Relaxed structures: InAl3N3Sb

In InAl3N3Sb, every Al atom was replaced by B or Ga. Each began in the structure of InAl3N3Sb, and the atoms and the lattice relaxed within its symmetry.

InAl3N3Sb (Cm), relaxed in r2SCAN:
{"group": "Cm", "cell": {"a": 12.726, "b": 3.091, "c": 8.82, "beta": 131.78}, "sites": [["Al", "2a", 0.2581, 0.5, 0.1504], ["Al", "2a", 0.2658, 0, 0.4643], ["Al", "2a", 0.4884, 0, 0.2297], ["In", "2a", 0.068, 0, 0.6371], ["N", "2a", 0.0848, 0, 0.3719], ["N", "2a", 0.3027, 0, 0.0983], ["N", "2a", 0.3133, 0.5, 0.4069], ["Sb", "2a", 0.4589, 0, 0.8813]]}

InAl3N3Sb (Cm), relaxed in PBEsol:
{"group": "Cm", "cell": {"a": 12.636, "b": 3.104, "c": 8.608, "beta": 131.84}, "sites": [["Al", "2a", 0.0114, 0.5, 0.7699], ["Al", "2a", 0.2347, 0.5, 0.536], ["Al", "2a", 0.245, 0, 0.8588], ["In", "2a", 0.4247, 0.5, 0.3418], ["N", "2a", 0.1865, 0, 0.5947], ["N", "2a", 0.2036, 0.5, 0.9212], ["N", "2a", 0.4155, 0.5, 0.621], ["Sb", "2a", 0.0385, 0.5, 0.1166]]}

InAl3N3Sb (Cm), relaxed in HSE06:
{"group": "Cm", "cell": {"a": 12.596, "b": 3.096, "c": 8.67, "beta": 130.49}, "sites": [["Al", "2a", 0.0091, 0.5, 0.7666], ["Al", "2a", 0.2359, 0.5, 0.5356], ["Al", "2a", 0.2396, 0, 0.8508], ["In", "2a", 0.439, 0.5, 0.3627], ["N", "2a", 0.1887, 0, 0.595], ["N", "2a", 0.1946, 0.5, 0.9037], ["N", "2a", 0.4157, 0.5, 0.6239], ["Sb", "2a", 0.0375, 0.5, 0.1217]]}

InAl3N3Sb (Cm), relaxed in HSE12s:
{"group": "Cm", "cell": {"a": 12.531, "b": 3.089, "c": 8.678, "beta": 130.12}, "sites": [["Al", "2a", 0.2618, 0.5, 0.1519], ["Al", "2a", 0.2639, 0, 0.4643], ["Al", "2a", 0.4915, 0, 0.2341], ["In", "2a", 0.0583, 0, 0.6313], ["N", "2a", 0.084, 0, 0.3747], ["N", "2a", 0.3076, 0, 0.1019], ["N", "2a", 0.3111, 0.5, 0.4054], ["Sb", "2a", 0.4619, 0, 0.8764]]}

InB3N3Sb (Cm), unstable to distortion according to a learned potential, relaxed in PBEsol:
{"group": "Cm", "cell": {"a": 12.858, "b": 2.587, "c": 9.834, "beta": 128.42}, "sites": [["B", "2a", 0.048, 0.5, 0.723], ["B", "2a", 0.2149, 0, 0.7228], ["B", "2a", 0.3809, 0.5, 0.7215], ["In", "2a", 0.4006, 0, 0.2068], ["N", "2a", 0.103, 0, 0.7235], ["N", "2a", 0.2691, 0.5, 0.7222], ["N", "2a", 0.4355, 0, 0.7217], ["Sb", "2a", 0.1479, 0.5, 0.2185]]}

InB3N3Sb (Cm), unstable to distortion according to a learned potential, relaxed in HSE06 (doubtful: it relaxed to a cell whose proportions differ from the given one's by over 8%):
{"group": "Cm", "cell": {"a": 12.831, "b": 2.586, "c": 10.97, "beta": 125.19}, "sites": [["B", "2a", 0.0468, 0.5, 0.7222], ["B", "2a", 0.2135, 0, 0.722], ["B", "2a", 0.3802, 0.5, 0.7222], ["In", "2a", 0.3996, 0, 0.1981], ["N", "2a", 0.1015, 0, 0.7223], ["N", "2a", 0.268, 0.5, 0.722], ["N", "2a", 0.4348, 0, 0.7223], ["Sb", "2a", 0.1556, 0.5, 0.2289]]}

InB3N3Sb (Cm), unstable to distortion according to a learned potential, relaxed in HSE12s (doubtful: it relaxed to a cell whose proportions differ from the given one's by over 8%):
{"group": "Cm", "cell": {"a": 12.79, "b": 2.577, "c": 10.983, "beta": 125.27}, "sites": [["B", "2a", 0.1198, 0, 0.2777], ["B", "2a", 0.2865, 0.5, 0.2779], ["B", "2a", 0.4532, 0, 0.2777], ["In", "2a", 0.1032, 0.5, 0.8066], ["N", "2a", 0.0651, 0.5, 0.2776], ["N", "2a", 0.2319, 0, 0.2779], ["N", "2a", 0.3985, 0.5, 0.2776], ["Sb", "2a", 0.3418, 0, 0.767]]}

InGa3N3Sb (Cm), unstable to distortion according to a learned potential, relaxed in r2SCAN:
{"group": "Cm", "cell": {"a": 12.393, "b": 3.156, "c": 8.861, "beta": 132.46}, "sites": [["Ga", "2a", 0.1039, 0.5, 0.3385], ["Ga", "2a", 0.2637, 0, 0.7388], ["Ga", "2a", 0.3023, 0.5, 0.0861], ["In", "2a", 0.4395, 0, 0.5451], ["N", "2a", 0.2109, 0.5, 0.7976], ["N", "2a", 0.2162, 0, 0.4832], ["N", "2a", 0.4103, 0, 0.2511], ["Sb", "2a", 0.0533, 0.5, 0.9996]]}

InGa3N3Sb (Cm), unstable to distortion according to a learned potential, relaxed in PBEsol:
{"group": "Cm", "cell": {"a": 12.296, "b": 3.154, "c": 8.834, "beta": 132.43}, "sites": [["Ga", "2a", 0.1052, 0.5, 0.338], ["Ga", "2a", 0.263, 0, 0.7384], ["Ga", "2a", 0.3026, 0.5, 0.0868], ["In", "2a", 0.4395, 0, 0.545], ["N", "2a", 0.2075, 0.5, 0.7951], ["N", "2a", 0.219, 0, 0.4844], ["N", "2a", 0.4109, 0, 0.2533], ["Sb", "2a", 0.0522, 0.5, 0.999]]}

InGa3N3Sb (Cm), unstable to distortion according to a learned potential, relaxed in HSE06:
{"group": "Cm", "cell": {"a": 12.47, "b": 3.152, "c": 8.762, "beta": 132.08}, "sites": [["Ga", "2a", 0.1955, 0, 0.9105], ["Ga", "2a", 0.2375, 0.5, 0.2626], ["Ga", "2a", 0.3984, 0, 0.6622], ["In", "2a", 0.0618, 0.5, 0.4526], ["N", "2a", 0.0883, 0.5, 0.7446], ["N", "2a", 0.2851, 0, 0.1988], ["N", "2a", 0.2862, 0.5, 0.5217], ["Sb", "2a", 0.4471, 0, 0.0071]]}

InGa3N3Sb (Cm), held on the lattice of InAl3N3Sb, relaxed in r2SCAN:
{"group": "Cm", "cell": {"a": 12.726, "b": 3.091, "c": 8.822, "beta": 131.85}, "sites": [["Ga", "2a", 0.2444, 0.5, 0.1354], ["Ga", "2a", 0.2728, 0, 0.4772], ["Ga", "2a", 0.4839, 0, 0.2216], ["In", "2a", 0.0786, 0, 0.6505], ["N", "2a", 0.0862, 0, 0.3853], ["N", "2a", 0.2875, 0, 0.0654], ["N", "2a", 0.3259, 0.5, 0.4158], ["Sb", "2a", 0.4608, 0, 0.8889]]}

InGa3N3Sb (Cm), held on the lattice of InAl3N3Sb, relaxed in PBEsol:
{"group": "Cm", "cell": {"a": 12.641, "b": 3.102, "c": 8.619, "beta": 131.88}, "sites": [["Ga", "2a", 0.0159, 0.5, 0.7788], ["Ga", "2a", 0.2276, 0.5, 0.5222], ["Ga", "2a", 0.2577, 0, 0.8705], ["In", "2a", 0.4189, 0.5, 0.3399], ["N", "2a", 0.1733, 0, 0.5839], ["N", "2a", 0.2162, 0.5, 0.9468], ["N", "2a", 0.414, 0.5, 0.6089], ["Sb", "2a", 0.0364, 0.5, 0.109]]}

InGa3N3Sb (Cm), held on the lattice of InAl3N3Sb, relaxed in HSE06:
{"group": "Cm", "cell": {"a": 12.595, "b": 3.096, "c": 8.67, "beta": 130.52}, "sites": [["Ga", "2a", 0.2486, 0.5, 0.1368], ["Ga", "2a", 0.2696, 0, 0.4752], ["Ga", "2a", 0.4861, 0, 0.2252], ["In", "2a", 0.0731, 0, 0.6531], ["N", "2a", 0.0847, 0, 0.3875], ["N", "2a", 0.2908, 0, 0.0641], ["N", "2a", 0.3233, 0.5, 0.4138], ["Sb", "2a", 0.4637, 0, 0.8843]]}

InGa3N3Sb (Cm), held on the lattice of InAl3N3Sb, relaxed in HSE12s:
{"group": "Cm", "cell": {"a": 12.53, "b": 3.089, "c": 8.678, "beta": 130.17}, "sites": [["Ga", "2a", 0.0131, 0.5, 0.7731], ["Ga", "2a", 0.2304, 0.5, 0.5249], ["Ga", "2a", 0.2502, 0, 0.8614], ["In", "2a", 0.4299, 0.5, 0.3523], ["N", "2a", 0.1772, 0, 0.5865], ["N", "2a", 0.2071, 0.5, 0.931], ["N", "2a", 0.4153, 0.5, 0.6136], ["Sb", "2a", 0.0369, 0.5, 0.1172]]}
